Computed properties of MoSi4C5 (R3m)

The starting structure is that of SiC (R3m), with 1/5 of the Si replaced by Mo in one ordered arrangement.

How was it computed?
Structure relaxed by PBEsol in the program VASP. Relaxed separately: the machine-learned potential PET-MAD-S 1.6.

Computing times, on virtual CPUs of a shared server
Method | k-points | One run
PBEsol (VASP) | 12×12×12 | 5.3 min on 2 CPUs
r2SCAN (VASP) | 12×12×12 | 5.1 min on 6 CPUs
PET-MAD-S 1.6 | n/a | under 1 s on 1 CPU
One run is the wall time to compute the 10-atom cell from scratch, at fixed geometry with those k-points, plus any analysis of its bands, orbitals and charges, which differs between methods.

The density of states is a broadened average over interpolated bands, and can be 20% or more from the value at the Fermi level itself. The formation energy's elemental references include diamond-cubic C. A review of the runs doubts the density of states, as the average over energy may be far from the value at the Fermi level itself, and can even change the other way.

What does the calculation predict?
Method | Formation energy (eV/atom) | Bulk modulus (GPa) | Density of states within 0.4 eV of E_F (states/eV per atom)
PBEsol | −0.045 | n/a | 0.19
PET-MAD-S 1.6 | −0.107 | 207 | n/a

What is known of its stability?
At 0 K, PET-MAD-S 1.6 finds no imaginary vibration in a supercell of 40 atoms.

Where are the atoms?
Trigonal, R3m (No. 160, hexagonal axes), with a = 3.087 Å, c = 39.270 Å
C 3a (0, 0, 0.8643), 3a (0, 0, 0.5952), 3a (0, 0, 0.4027), 3a (0, 0, 0.1336), 3a (0, 0, 0.0055)
Si 3a (0, 0, 0.9130), 3a (0, 0, 0.4512), 3a (0, 0, 0.1821), 3a (0, 0, 0.0538)
Mo 3a (0, 0, 0.6486)